Relaxed structures: Sr2PdO3

In Sr2PdO3, every Sr atom was replaced by Ca or Ba. Each began in the structure of Sr2PdO3, and the atoms and the lattice relaxed within its symmetry.

Sr2PdO3 (Immm), relaxed in PBEsol (VASP):
{"group": "Immm", "cell": {"a": 3.521, "b": 3.972, "c": 12.706}, "sites": [["O", "2d", 0, 0.5, 0], ["O", "4i", 0, 0, 0.1602], ["Pd", "2a", 0, 0, 0], ["Sr", "4i", 0, 0, 0.353]]}

Sr2PdO3 (Immm), relaxed in LAK (VASP):
{"group": "Immm", "cell": {"a": 3.572, "b": 4.059, "c": 12.966}, "sites": [["O", "2d", 0, 0.5, 0], ["O", "4i", 0, 0, 0.1608], ["Pd", "2a", 0, 0, 0], ["Sr", "4i", 0, 0, 0.3523]]}

Sr2PdO3 (Immm), relaxed in WC (SIESTA):
{"group": "Immm", "cell": {"a": 3.516, "b": 3.984, "c": 12.743}, "sites": [["O", "2d", 0, 0.5, 0], ["O", "4i", 0, 0, 0.1603], ["Pd", "2a", 0, 0, 0], ["Sr", "4i", 0, 0, 0.3529]]}

Ca2PdO3 (Immm), unstable to distortion according to a learned potential, relaxed in PBEsol (VASP):
{"group": "Immm", "cell": {"a": 3.271, "b": 3.898, "c": 12.17}, "sites": [["Ca", "4i", 0, 0, 0.3507], ["O", "2d", 0, 0.5, 0], ["O", "4i", 0, 0, 0.1655], ["Pd", "2a", 0, 0, 0]]}

Ca2PdO3 (Immm), unstable to distortion according to a learned potential, relaxed in LAK (VASP):
{"group": "Immm", "cell": {"a": 3.319, "b": 3.972, "c": 12.405}, "sites": [["Ca", "4i", 0, 0, 0.3502], ["O", "2d", 0, 0.5, 0], ["O", "4i", 0, 0, 0.166], ["Pd", "2a", 0, 0, 0]]}

Ba2PdO3 (Immm), relaxed in PBEsol (VASP):
{"group": "Immm", "cell": {"a": 3.808, "b": 4.066, "c": 13.151}, "sites": [["Ba", "4i", 0, 0, 0.3544], ["O", "2d", 0, 0.5, 0], ["O", "4i", 0, 0, 0.1553], ["Pd", "2a", 0, 0, 0]]}

Ba2PdO3 (Immm), relaxed in LAK (VASP):
{"group": "Immm", "cell": {"a": 3.885, "b": 4.177, "c": 13.501}, "sites": [["Ba", "4i", 0, 0, 0.3539], ["O", "2d", 0, 0.5, 0], ["O", "4i", 0, 0, 0.1552], ["Pd", "2a", 0, 0, 0]]}

Ba2PdO3 (Immm), relaxed in WC (SIESTA):
{"group": "Immm", "cell": {"a": 3.815, "b": 4.083, "c": 13.239}, "sites": [["Ba", "4i", 0, 0, 0.3546], ["O", "2d", 0, 0.5, 0], ["O", "4i", 0, 0, 0.1551], ["Pd", "2a", 0, 0, 0]]}

Ca2PdO3 (Immm), held on the lattice of Sr2PdO3, relaxed in PBEsol (VASP):
{"group": "Immm", "cell": {"a": 3.521, "b": 3.972, "c": 12.706}, "sites": [["Ca", "4i", 0, 0, 0.3511], ["O", "2d", 0, 0.5, 0], ["O", "4i", 0, 0, 0.1628], ["Pd", "2a", 0, 0, 0]]}

Ca2PdO3 (Immm), held on the lattice of Sr2PdO3, relaxed in LAK (VASP):
{"group": "Immm", "cell": {"a": 3.572, "b": 4.059, "c": 12.967}, "sites": [["Ca", "4i", 0, 0, 0.3499], ["O", "2d", 0, 0.5, 0], ["O", "4i", 0, 0, 0.1638], ["Pd", "2a", 0, 0, 0]]}
